Relaxed structures: RbLaSnBr6

Biaxial strain was applied to RbLaSnBr6 in the (11-20) plane. Positive strain is tensile. The atoms and the rest of the lattice relaxed, so that the only stress is the imposed one.

RbLaSnBr6 (P312), -1% biaxial strain in the (11-20) plane, relaxed in r2SCAN:
{"group": "C2", "cell": {"a": 7.829, "b": 13.273, "c": 7.182, "beta": 90.53}, "sites": [["Br", "4c", 0.1305, 0.4994, 0.733], ["Br", "4c", 0.1869, 0.1845, 0.7321], ["Br", "4c", 0.1931, 0.8164, 0.7341], ["La", "2b", 0, 0.3322, 0.5], ["Rb", "2a", 0, 0.9996, 0], ["Sn", "2b", 0, 0.6677, 0.5]]}

RbLaSnBr6 (P312), -1% biaxial strain in the (11-20) plane, relaxed in PBEsol:
{"group": "C2", "cell": {"a": 7.742, "b": 13.132, "c": 7.135, "beta": 90.5}, "sites": [["Br", "4c", 0.1291, 0.4991, 0.733], ["Br", "4c", 0.1875, 0.1854, 0.7322], ["Br", "4c", 0.1935, 0.8156, 0.7339], ["La", "2b", 0, 0.3322, 0.5], ["Rb", "2a", 0, 0.9997, 0], ["Sn", "2b", 0, 0.6678, 0.5]]}

RbLaSnBr6 (P312), +1% biaxial strain in the (11-20) plane, relaxed in r2SCAN:
{"group": "C2", "cell": {"a": 7.655, "b": 13.542, "c": 7.327, "beta": 90.5}, "sites": [["Br", "4c", 0.1296, 0.5021, 0.271], ["Br", "4c", 0.1785, 0.8135, 0.2707], ["Br", "4c", 0.1811, 0.1846, 0.2723], ["La", "2b", 0, 0.6656, 0.5], ["Rb", "2a", 0, 0.9996, 0], ["Sn", "2b", 0, 0.3342, 0.5]]}

RbLaSnBr6 (P312), +1% biaxial strain in the (11-20) plane, relaxed in PBEsol:
{"group": "C2", "cell": {"a": 7.575, "b": 13.397, "c": 7.279, "beta": 90.47}, "sites": [["Br", "4c", 0.1285, 0.5021, 0.2716], ["Br", "4c", 0.179, 0.8129, 0.2712], ["Br", "4c", 0.1823, 0.1852, 0.2725], ["La", "2b", 0, 0.6656, 0.5], ["Rb", "2a", 0, 0.9997, 0], ["Sn", "2b", 0, 0.3344, 0.5]]}

RbLaSnBr6 (P312), +2% biaxial strain in the (11-20) plane, relaxed in r2SCAN:
{"group": "C2", "cell": {"a": 7.57, "b": 13.676, "c": 7.4, "beta": 90.98}, "sites": [["Br", "4c", 0.1287, 0.5028, 0.2726], ["Br", "4c", 0.1741, 0.8128, 0.2724], ["Br", "4c", 0.1753, 0.185, 0.2753], ["La", "2b", 0, 0.6645, 0.5], ["Rb", "2a", 0, 0.9993, 0], ["Sn", "2b", 0, 0.335, 0.5]]}

RbLaSnBr6 (P312), +2% biaxial strain in the (11-20) plane, relaxed in PBEsol:
{"group": "C2", "cell": {"a": 7.491, "b": 13.53, "c": 7.352, "beta": 90.94}, "sites": [["Br", "4c", 0.1278, 0.5026, 0.2735], ["Br", "4c", 0.1744, 0.8124, 0.2732], ["Br", "4c", 0.1765, 0.1854, 0.2756], ["La", "2b", 0, 0.6645, 0.5], ["Rb", "2a", 0, 0.9994, 0], ["Sn", "2b", 0, 0.3354, 0.5]]}

RbLaSnBr6 (P312), +2% biaxial strain in the (11-20) plane, other dimensions held, relaxed in r2SCAN:
{"group": "C2", "cell": {"a": 7.741, "b": 13.676, "c": 7.4, "beta": 90.0}, "sites": [["Br", "4c", 0.13, 0.5024, 0.275], ["Br", "4c", 0.1801, 0.8136, 0.2754], ["Br", "4c", 0.1833, 0.1843, 0.2771], ["La", "2b", 0, 0.6658, 0.5], ["Rb", "2a", 0, 0.9996, 0], ["Sn", "2b", 0, 0.3339, 0.5]]}

RbLaSnBr6 (P312), +2% biaxial strain in the (11-20) plane, other dimensions held, relaxed in PBEsol:
{"group": "C2", "cell": {"a": 7.658, "b": 13.53, "c": 7.351, "beta": 90.0}, "sites": [["Br", "4c", 0.129, 0.5023, 0.2759], ["Br", "4c", 0.1805, 0.8132, 0.2762], ["Br", "4c", 0.1842, 0.1848, 0.2776], ["La", "2b", 0, 0.6658, 0.5], ["Rb", "2a", 0, 0.9997, 0], ["Sn", "2b", 0, 0.3341, 0.5]]}
